Magnetic moments of PrCo12B6 (R-3m)

The starting structure is Materials Project mp-1105562.

VASP relaxed the atoms and the lattice in PBE, with PBE PAW potentials (B, Co, Pr_3), a 520 eV cutoff, Gaussian smearing of 0.1 eV and 5×5×5 k-points along the computed cell's own vectors. The spins are collinear and spin–orbit coupling is left out, so no moment has an orbital part. An atom's moment is the part within a sphere round it, so the atoms' moments needn't add up to the cell's. In a test, such moments on V to Ni lay typically 0.2 to 0.4 μB from measured ordered moments. In a test, a search of spin orders like the one below ended with antiparallel spins for three in four known antiferromagnets, and with parallel ones for seven in eight ferromagnets.

Computing times, on virtual CPUs of a shared Intel Xeon server
Method | k-points | Work | Runs | Total CPU time
PBE (VASP) | 5×5×5 | 1 cell of 19 atoms, relaxed | 4 | 3.2 h
A total includes any relaxation, mostly from another method's geometry, and further runs for band edges, spin states, other properties or references, whose cells and meshes can differ.

The 4f electrons of Pr are frozen in the core, as in Pr³⁺, so no computed moment includes theirs. By Hund's rules the free ion has 3.2 μB, from spin and orbit together, and a crystal's field can lower that. The PBE formation energy is against the pure elements, each relaxed by the same method, and has no fitted corrections. In a test on known compounds, such values lay typically 0.05 eV per atom from measured enthalpies, and over 0.18 in one case of ten. It doesn't show whether the crystal is stable against other compounds.

The crystal is trigonal, R-3m (No. 166, hexagonal axes), with a = 9.430 Å, c = 7.438 Å. These and the sites are of the conventional cell, and the computed one has 19 atoms.

Element | Site | Position | Spin moment in PBE, without the 4f electrons of Pr (μB)
B | 18h | 0.1865, 0.3730, 0.0446 | −0.04
Co | 18g | 0, 0.3666, 1/2 | 0.35
Co | 18h | 0.0906, 0.1812, 0.3687 | 0.90
Pr | 3a | 0, 0, 0 | −0.06

Property | Method and value
Net spin moment of the 19-atom cell, without the 4f electrons of Pr | PBE gives 6.99 μB
Formation energy | PBE gives −0.344 eV/atom
Volume | PBE gives 10.05 Å³ per atom

In PBE the state given has parallel spins, and no gap or one of under 0.1 eV. Its spins started with sizes of 2.5 μB on Co. The crystal was first relaxed from a start with parallel spins, and two other patterns of signs were then tried at that geometry. The first state is the one given. The nearest other had antiparallel spins that cancel, and lay 24 meV per atom of Co above it. An order that wasn't tried may lie lower. The relaxation kept the symmetry of the atoms and their starting spins. Any distortions of under 0.02 Å were then averaged out.